Relaxed structures: EuZnAlP2

A uniaxial stress strained EuZnAlP2 along [010]. Positive strain is tensile. Indices refer to the conventional cell of the ordered crystal (P21/m). On the hexagonal axes of the simpler crystal in which Al and Zn aren't told apart, [010] is of the type <11-20>. The atoms and the rest of the lattice relaxed, so that the only stress is the imposed one.

EuZnAlP2 (P21/m), +0.75% uniaxial strain along [010], spin-polarized, relaxed in PBE (VASP):
{"group": "P2_1/m", "cell": {"a": 6.581, "b": 4.211, "c": 7.184, "beta": 90.18}, "sites": [["Al", "2e", 0.3571, 0.25, 0.5881], ["Eu", "2e", 0.0073, 0.25, 0.2482], ["P", "2e", 0.2697, 0.25, 0.9117], ["P", "2e", 0.278, 0.75, 0.4225], ["Zn", "2e", 0.3541, 0.75, 0.0746]]}

EuZnAlP2 (P21/m), +1.5% uniaxial strain along [010], spin-polarized, relaxed in PBE (VASP):
{"group": "P2_1/m", "cell": {"a": 6.568, "b": 4.243, "c": 7.168, "beta": 90.31}, "sites": [["Al", "2e", 0.3569, 0.25, 0.5873], ["Eu", "2e", 0.0074, 0.25, 0.248], ["P", "2e", 0.2698, 0.25, 0.9117], ["P", "2e", 0.2776, 0.75, 0.4229], ["Zn", "2e", 0.3537, 0.75, 0.0741]]}

EuZnAlP2 (P21/m), +2.25% uniaxial strain along [010], spin-polarized, relaxed in PBE (VASP):
{"group": "P2_1/m", "cell": {"a": 6.557, "b": 4.274, "c": 7.152, "beta": 90.44}, "sites": [["Al", "2e", 0.3568, 0.25, 0.5866], ["Eu", "2e", 0.0075, 0.25, 0.2478], ["P", "2e", 0.2699, 0.25, 0.9118], ["P", "2e", 0.2773, 0.75, 0.4232], ["Zn", "2e", 0.3534, 0.75, 0.0736]]}

EuZnAlP2 (P21/m), +2.25% uniaxial strain along [010], other dimensions held, spin-polarized, relaxed in PBE (VASP):
{"group": "P2_1/m", "cell": {"a": 6.594, "b": 4.274, "c": 7.202, "beta": 90.03}, "sites": [["Al", "2e", 0.3572, 0.25, 0.587], ["Eu", "2e", 0.0076, 0.25, 0.2476], ["P", "2e", 0.2704, 0.25, 0.9113], ["P", "2e", 0.2781, 0.75, 0.4233], ["Zn", "2e", 0.354, 0.75, 0.0734]]}
